Computed properties of Th2SbO2I (P4mm)

Th2SbO2I was derived from Th2AsO2I (P4mm; itself made from ThOSe by substitution) by replacing As by Sb.

How was it computed?
PBEsol: plane-wave DFT, gave the structure
MACE-MPA-0: machine-learned potential, relaxed for itself
r2SCAN: meta-GGA DFT, relaxed for itself

Computing times, on virtual CPUs of a shared Intel Xeon (Granite Rapids) server
Method | k-points | One run
PBEsol | 9×9×5 | 80 s on 1 CPU
r2SCAN | 9×9×5 | 39 s on 1 CPU
MACE-MPA-0 | n/a | under 1 s on 1 CPU
One run is the wall time to compute the 6-atom cell from scratch, at fixed geometry with those k-points, plus any analysis of its bands, orbitals and charges, which differs between methods.

Spin-orbit coupling is left out of the properties listed below, though the crystal holds I and Th. The formation energy's elemental references include the I2 molecule.

Where are the atoms?
Tetragonal, P4mm (No. 99), with a = 4.130 Å, c = 7.536 Å
O 2c (0, 1/2, 0.988)
Sb 1a (0, 0, 0.362)
I 1b (1/2, 1/2, 0.632)
Th 1b (1/2, 1/2, 0.181), 1a (0, 0, 0.849)

What does the calculation predict?
Band gap (eV): PBEsol gives 0.00, r2SCAN gives 0.37
Formation energy (eV/atom): PBEsol gives −2.495, MACE-MPA-0 gives −2.545
Volume per atom (Å³): PBEsol gives 21.42, MACE-MPA-0 gives 21.65, r2SCAN gives 24.86
Bulk modulus (GPa): PBEsol gives 77, MACE-MPA-0 gives 118, r2SCAN gives 28
Shear modulus (GPa): PBEsol gives 55, MACE-MPA-0 gives 59, r2SCAN gives 27
Debye temperature from elasticity (K): PBEsol gives 283, MACE-MPA-0 gives 297, r2SCAN gives 203
Highest TO phonon at Γ (cm⁻¹): PBEsol gives 397, MACE-MPA-0 gives 339, r2SCAN gives 434

It has no band gap in PBEsol.

What is known of its stability?
At 0 K, PBEsol finds no imaginary vibration at the zone centre.